Relaxed structures: Sn2GeSe3

In Sn2GeSe3, every Ge atom was replaced by Zn, Cd or Pb. Each began in the structure of Sn2GeSe3, and the atoms and the lattice relaxed within its symmetry.

Sn2CdSe3 (P-3m1), held on the lattice of Sn2GeSe3, relaxed in PBE (VASP):
{"group": "P-3m1", "cell": {"a": 4.182, "c": 10.302}, "sites": [["Cd", "1b", 0, 0, 0.5], ["Se", "1a", 0, 0, 0], ["Se", "2d", "1/3", "2/3", 0.3469], ["Sn", "2d", "1/3", "2/3", 0.8274]]}
